Relaxed structures: Li2Cu2NCl

Biaxial strain was applied to Li2Cu2NCl in the (010) plane. Positive strain is tensile. Indices refer to the conventional cell of the ordered crystal (Immm). The atoms and the rest of the lattice relaxed, so that the only stress is the imposed one.

Li2Cu2NCl (Immm), relaxed in PBEsol:
{"group": "Immm", "cell": {"a": 3.985, "b": 8.356, "c": 11.422}, "sites": [["Cl", "4i", 0, 0, 0.2628], ["Cu", "8l", 0, 0.1574, 0.1126], ["Li", "4h", 0, 0.2035, 0.5], ["Li", "4j", 0, 0.5, 0.1063], ["N", "4g", 0, 0.311, 0]]}

Li2Cu2NCl (Immm), +0.5% biaxial strain in the (010) plane, relaxed in PBEsol:
{"group": "Immm", "cell": {"a": 4.005, "b": 8.332, "c": 11.479}, "sites": [["Cl", "4i", 0, 0, 0.2624], ["Cu", "8l", 0, 0.157, 0.1122], ["Li", "4h", 0, 0.2043, 0.5], ["Li", "4j", 0, 0.5, 0.1061], ["N", "4g", 0, 0.3108, 0]]}

Li2Cu2NCl (Immm), +1% biaxial strain in the (010) plane, relaxed in PBEsol:
{"group": "Immm", "cell": {"a": 4.025, "b": 8.311, "c": 11.537}, "sites": [["Cl", "4i", 0, 0, 0.2619], ["Cu", "8l", 0, 0.1568, 0.1119], ["Li", "4h", 0, 0.2052, 0.5], ["Li", "4j", 0, 0.5, 0.1059], ["N", "4g", 0, 0.3105, 0]]}

Li2Cu2NCl (Immm), +1.5% biaxial strain in the (010) plane, relaxed in PBEsol:
{"group": "Immm", "cell": {"a": 4.045, "b": 8.291, "c": 11.594}, "sites": [["Cl", "4i", 0, 0, 0.2614], ["Cu", "8l", 0, 0.1566, 0.1116], ["Li", "4h", 0, 0.206, 0.5], ["Li", "4j", 0, 0.5, 0.1056], ["N", "4g", 0, 0.3103, 0]]}

Li2Cu2NCl (Immm), +1.5% biaxial strain in the (010) plane, other dimensions held, relaxed in PBEsol:
{"group": "Immm", "cell": {"a": 4.045, "b": 8.356, "c": 11.594}, "sites": [["Cl", "4i", 0, 0, 0.26], ["Cu", "8l", 0, 0.1571, 0.1111], ["Li", "4h", 0, 0.2055, 0.5], ["Li", "4j", 0, 0.5, 0.1055], ["N", "4g", 0, 0.3106, 0]]}
